Relaxed structures: InGa3N4

In InGa3N4, one Ga atom in 12 was replaced by Al, Zn or Ge. All runs used one cell of 32 atoms, in which the atoms and the lattice relaxed.

InGa3N4 (P63mc), relaxed in r2SCAN:
{"group": "P6_3mc", "cell": {"a": 6.547, "c": 5.317}, "sites": [["Ga", "6c", 0.1631, 0.3261, 0.9991], ["In", "2b", "1/3", "2/3", 0.4986], ["N", "2b", "1/3", "2/3", 0.9064], ["N", "6c", 0.1567, 0.3133, 0.3659]]}

InGa3N4 (P63mc), relaxed in PBEsol:
{"group": "P6_3mc", "cell": {"a": 6.54, "c": 5.317}, "sites": [["Ga", "6c", 0.1633, 0.3265, 0.9991], ["In", "2b", "1/3", "2/3", 0.4991], ["N", "2b", "1/3", "2/3", 0.9058], ["N", "6c", 0.1568, 0.3137, 0.3659]]}

InGa3N4 (P63mc), relaxed in r2SCAN+rVV10:
{"group": "P6_3mc", "cell": {"a": 6.531, "c": 5.306}, "sites": [["Ga", "6c", 0.1631, 0.3262, 0.9991], ["In", "2b", "1/3", "2/3", 0.4989], ["N", "2b", "1/3", "2/3", 0.9065], ["N", "6c", 0.1567, 0.3133, 0.3658]]}

Al substituting for Ga in InGa3N4 (P63mc), 1 in 12, relaxed in r2SCAN:
32
Lattice="6.5348 0.0011 0 -3.2665 5.6598 0 0 0 10.6129" pbc="T T T"
Ga -0.004 1.845 0.008
In 3.269 1.887 0.002
Ga 1.669 4.742 0.008
N -1.733 4.774 1.94
N -0.036 1.756 1.962
N 1.73 4.814 1.962
N 3.304 1.867 2.173
Ga 1.598 0.925 2.648
Al 4.937 0.924 2.647
In 0.002 3.773 2.642
Ga 3.266 3.815 2.648
N 5.004 0.885 4.543
N 1.539 0.887 4.595
N 3.27 3.885 4.595
N 0.001 3.773 4.808
Ga -0.004 1.843 5.291
In 3.278 1.881 5.291
Ga -1.666 4.736 5.302
Ga 1.67 4.743 5.291
N -0.003 1.773 7.242
N 1.732 4.777 7.242
N -1.73 4.773 7.251
N 3.268 1.887 7.459
Ga 1.598 0.925 7.954
Ga 4.935 0.925 7.955
In 0.004 3.772 7.954
Ga 3.266 3.815 7.954
N 1.534 0.891 9.906
N 4.999 0.888 9.901
N 3.264 3.887 9.906
N 0.003 3.772 10.124
Ga -1.669 4.738 10.608

Al substituting for Ga in InGa3N4 (P63mc), 1 in 12, relaxed in PBEsol:
32
Lattice="6.5293 0.0003 0 -3.2644 5.6547 0 0 0 10.6144" pbc="T T T"
Ga -0.003 1.845 0.007
In 3.266 1.884 0.004
Ga 1.666 4.735 0.007
N -1.73 4.769 1.94
N -0.034 1.757 1.961
N 1.726 4.806 1.961
N 3.297 1.866 2.17
Ga 1.598 0.925 2.648
Al 4.93 0.924 2.647
In 0.001 3.769 2.645
Ga 3.262 3.809 2.648
N 4.998 0.885 4.546
N 1.539 0.887 4.596
N 3.266 3.879 4.596
N 0.001 3.77 4.806
Ga -0.004 1.843 5.293
In 3.275 1.879 5.294
Ga -1.664 4.731 5.302
Ga 1.667 4.737 5.293
N -0.003 1.773 7.243
N 1.728 4.771 7.243
N -1.728 4.767 7.252
N 3.265 1.885 7.456
Ga 1.598 0.925 7.955
Ga 4.93 0.924 7.956
In 0.003 3.768 7.957
Ga 3.263 3.808 7.955
N 1.535 0.891 9.907
N 4.993 0.887 9.903
N 3.261 3.88 9.907
N 0.002 3.769 10.121
Ga -1.666 4.732 10.609

Al substituting for Ga in InGa3N4 (P63mc), 1 in 12, relaxed in r2SCAN+rVV10:
32
Lattice="6.5194 0.0011 0 -3.2588 5.6465 0 -0.0001 0 10.5913" pbc="T T T"
Ga -0.004 1.841 0.007
In 3.261 1.882 0.002
Ga 1.665 4.73 0.007
N -1.729 4.763 1.935
N -0.036 1.751 1.957
N 1.726 4.803 1.957
N 3.295 1.862 2.169
Ga 1.595 0.923 2.642
Al 4.925 0.922 2.641
In 0.002 3.764 2.638
Ga 3.258 3.805 2.642
N 4.992 0.883 4.533
N 1.535 0.885 4.585
N 3.262 3.875 4.585
N 0.001 3.764 4.799
Ga -0.004 1.839 5.28
In 3.271 1.877 5.282
Ga -1.662 4.725 5.291
Ga 1.666 4.731 5.28
N -0.003 1.769 7.226
N -1.726 4.762 7.236
N 1.727 4.766 7.226
N 3.26 1.883 7.445
Ga 1.594 0.923 7.937
Ga 4.923 0.923 7.939
In 0.004 3.763 7.939
Ga 3.258 3.805 7.937
N 1.531 0.889 9.885
N 4.987 0.886 9.88
N 3.256 3.878 9.885
N 0.003 3.763 10.104
Ga -1.665 4.726 10.586

Zn substituting for Ga in InGa3N4 (P63mc), 1 in 12, relaxed in r2SCAN:
32
Lattice="6.5522 -0.0146 -0.0032 -3.2887 5.6671 0.0032 -0.0052 0.003 10.6731" pbc="T T T"
In 3.283 1.873 0.013
N 0.03 1.787 1.92
N 1.731 4.733 1.92
N -1.748 4.777 1.955
N 3.217 1.911 2.158
Ga 1.591 0.931 2.665
Zn 4.931 0.921 2.682
In -0.009 3.774 2.666
Ga 3.253 3.809 2.665
N 1.526 0.889 4.618
N 3.256 3.887 4.618
N 5.003 0.88 4.678
N -0.016 3.778 4.833
Ga -0.015 1.846 5.343
In 3.27 1.88 5.326
Ga -1.69 4.744 5.331
Ga 1.657 4.743 5.343
N 0.005 1.777 7.298
N -1.748 4.778 7.283
N 1.727 4.76 7.298
N 3.274 1.878 7.502
Ga 1.605 0.921 8
Ga 4.948 0.912 7.992
In -0.016 3.777 8
Ga 3.268 3.802 8
N 1.543 0.883 9.948
N 5.01 0.876 9.948
N 3.27 3.875 9.948
N -0.017 3.778 10.164
Ga 0.003 1.846 10.664
Ga -1.686 4.742 10.67
Ga 1.666 4.726 10.664

Zn substituting for Ga in InGa3N4 (P63mc), 1 in 12, relaxed in PBEsol:
32
Lattice="6.5426 -0.0139 -0.0033 -3.2833 5.6591 0.0033 -0.0054 0.0031 10.6726" pbc="T T T"
In 3.278 1.871 0.016
N 0.025 1.784 1.923
N 1.727 4.732 1.923
N -1.743 4.77 1.955
N 3.218 1.905 2.155
Ga 1.59 0.931 2.665
Zn 4.923 0.921 2.682
In -0.008 3.768 2.667
Ga 3.248 3.802 2.665
N 1.526 0.889 4.618
N 3.252 3.88 4.618
N 4.994 0.88 4.671
N -0.015 3.772 4.829
Ga -0.015 1.846 5.342
In 3.266 1.878 5.329
Ga -1.685 4.736 5.331
Ga 1.653 4.736 5.342
N 0.004 1.776 7.297
N -1.743 4.77 7.283
N 1.723 4.753 7.297
N 3.269 1.876 7.498
Ga 1.604 0.921 7.999
Ga 4.938 0.912 7.992
In -0.015 3.772 8.003
Ga 3.264 3.795 7.999
N 1.542 0.883 9.948
N 5 0.877 9.947
N 3.266 3.868 9.948
N -0.017 3.773 10.162
Ga 0.003 1.846 10.666
Ga -1.682 4.735 10.67
Ga 1.662 4.72 10.666

Zn substituting for Ga in InGa3N4 (P63mc), 1 in 12, relaxed in r2SCAN+rVV10:
32
Lattice="6.5358 -0.0148 -0.0032 -3.2807 5.6528 0.0032 -0.0052 0.003 10.6507" pbc="T T T"
In 3.276 1.867 0.015
N 0.029 1.782 1.916
N 1.726 4.722 1.916
N -1.744 4.765 1.95
N 3.21 1.905 2.155
Ga 1.587 0.929 2.66
Zn 4.918 0.919 2.676
In -0.009 3.764 2.662
Ga 3.244 3.799 2.66
N 1.521 0.887 4.608
N 3.248 3.877 4.608
N 4.99 0.877 4.667
N -0.016 3.768 4.824
Ga -0.015 1.843 5.331
In 3.262 1.876 5.316
Ga -1.685 4.732 5.32
Ga 1.652 4.73 5.331
N 0.005 1.772 7.282
N 1.723 4.748 7.282
N -1.744 4.766 7.267
N 3.266 1.873 7.487
Ga 1.602 0.919 7.983
Ga 4.935 0.909 7.975
In -0.016 3.768 7.985
Ga 3.26 3.791 7.983
N 1.539 0.881 9.927
N 4.997 0.873 9.926
N 3.262 3.865 9.927
N -0.018 3.769 10.144
Ga 0.003 1.842 10.642
Ga -1.682 4.73 10.648
Ga 1.661 4.714 10.642

Ge substituting for Ga in InGa3N4 (P63mc), 1 in 12, relaxed in r2SCAN:
32
Lattice="6.5605 0.0055 0.0021 -3.2755 5.6843 -0.0021 0.0035 -0.002 10.6647" pbc="T T T"
N -1.734 4.794 1.95
N -0.039 1.756 1.97
N 1.745 4.846 1.97
N 3.327 1.872 2.179
Ga 1.613 0.911 2.679
Ge 4.958 0.931 2.66
In 0.002 3.792 2.666
Ga 3.303 3.838 2.679
N 1.549 0.886 4.623
N 5.03 0.889 4.561
N 3.292 3.906 4.623
N 0.006 3.79 4.835
Ga 0.019 1.863 5.328
In 3.282 1.898 5.337
Ga 1.681 4.741 5.328
Ga -1.665 4.755 5.342
N -0.004 1.78 7.273
N -1.733 4.794 7.289
N 1.741 4.803 7.273
N 3.28 1.9 7.5
Ga 1.603 0.926 7.991
Ga 4.954 0.933 7.989
In 0.006 3.79 7.993
Ga 3.284 3.839 7.991
N 1.537 0.889 9.95
N 5.017 0.897 9.942
N 3.283 3.914 9.95
N 0.009 3.788 10.179
Ga -0.004 1.852 10.641
In 3.275 1.902 10.641
Ga 1.679 4.767 10.641
Ga -1.671 4.758 10.655

Ge substituting for Ga in InGa3N4 (P63mc), 1 in 12, relaxed in PBEsol:
32
Lattice="6.5536 0.0049 0.0021 -3.2725 5.678 -0.0021 0.0034 -0.002 10.6647" pbc="T T T"
N -1.731 4.788 1.949
N -0.036 1.758 1.969
N 1.741 4.835 1.969
N 3.32 1.872 2.174
Ga 1.613 0.911 2.679
Ge 4.95 0.931 2.659
In 0.001 3.788 2.67
Ga 3.299 3.831 2.679
N 1.548 0.885 4.624
N 5.023 0.889 4.565
N 3.288 3.899 4.624
N 0.005 3.786 4.832
Ga 0.019 1.863 5.329
In 3.278 1.896 5.339
Ga -1.663 4.749 5.343
Ga 1.677 4.735 5.329
N -0.003 1.78 7.274
N -1.729 4.787 7.289
N 1.738 4.796 7.274
N 3.277 1.897 7.496
Ga 1.603 0.926 7.992
Ga 4.947 0.932 7.989
In 0.006 3.785 7.995
Ga 3.28 3.831 7.992
N 1.538 0.889 9.949
N 5.01 0.896 9.943
N 3.28 3.907 9.949
N 0.008 3.784 10.174
Ga -0.004 1.852 10.641
In 3.272 1.9 10.643
Ga 1.675 4.76 10.641
Ga -1.667 4.751 10.655

Ge substituting for Ga in InGa3N4 (P63mc), 1 in 12, relaxed in r2SCAN+rVV10:
32
Lattice="6.5442 0.0056 0.002 -3.2673 5.6702 -0.002 0.0033 -0.0019 10.6417" pbc="T T T"
N -1.73 4.783 1.945
N -0.039 1.752 1.965
N 1.741 4.834 1.965
N 3.319 1.868 2.175
Ga 1.61 0.909 2.673
Ge 4.945 0.929 2.654
In 0.003 3.782 2.661
Ga 3.294 3.827 2.673
N 1.545 0.884 4.613
N 5.018 0.887 4.551
N 3.284 3.896 4.613
N 0.006 3.78 4.824
Ga 0.019 1.859 5.317
In 3.274 1.894 5.327
Ga -1.661 4.743 5.33
Ga 1.676 4.73 5.317
N -0.004 1.776 7.257
N -1.728 4.782 7.272
N 1.737 4.791 7.257
N 3.271 1.895 7.485
Ga 1.599 0.924 7.974
Ga 4.941 0.931 7.972
In 0.006 3.78 7.978
Ga 3.276 3.829 7.974
N 1.533 0.887 9.927
N 5.004 0.895 9.92
N 3.275 3.905 9.927
N 0.009 3.779 10.158
Ga -0.004 1.848 10.618
In 3.266 1.898 10.619
Ga -1.666 4.746 10.632
Ga 1.674 4.755 10.618
